NbSi4C5 (P3m1)

This crystal was modelled from SnSi4C5 (P3m1; itself made from SiC by substitution) by replacing Sn by Nb.

How was it computed?
We optimised the atoms and lattice with plane-wave PBE, keeping the symmetry. For comparison we relaxed it with the machine-learned potential PET-OMAD-S and r2SCAN.

Computing times, on virtual CPUs of a shared Intel Xeon (Granite Rapids) server
Method | k-points | One run
PBE | 11×11×3 | 37 s on 1 CPU
r2SCAN | 11×11×3 | 28 s on 1 CPU
PET-OMAD-S | n/a | under 1 s on 1 CPU
One run is the wall time to compute the 10-atom cell from scratch, at fixed geometry with those k-points, plus any analysis of its bands, orbitals and charges, which differs between methods.

The density of states is a broadened average over interpolated bands, and can be 20% or more from the value at the Fermi level itself. The formation energy's elemental references include diamond-cubic C.

Where are the atoms?
Trigonal, P3m1 (No. 156), with a = 3.147 Å, c = 13.165 Å
C 1a (0, 0, 0.9312), 1c (2/3, 1/3, 0.3584), 1b (1/3, 2/3, 0.1675), 1a (0, 0, 0.5497), 1b (1/3, 2/3, 0.7419)
Si 1a (0, 0, 0.4038), 1a (0, 0, 0.7878), 1c (2/3, 1/3, 0.2118), 1b (1/3, 2/3, 0.5955)
Nb 1b (1/3, 2/3, 0.0024)

What is known of its stability?
At 0 K, PET-OMAD-S finds no imaginary vibration in a supercell of 40 atoms.

What does the calculation predict?
Formation energy (eV/atom): PBE gives −0.083, PET-OMAD-S gives −0.094, r2SCAN gives −0.158
Volume per atom (Å³): PBE gives 11.29, PET-OMAD-S gives 11.08, r2SCAN gives 11.14
Bulk modulus (GPa): PET-OMAD-S gives 205
Density of states at E_F (states/eV per atom): PBE gives 0.34, r2SCAN gives 0.31

It has no band gap in PBE, and the states at the Fermi level are mainly Nb d.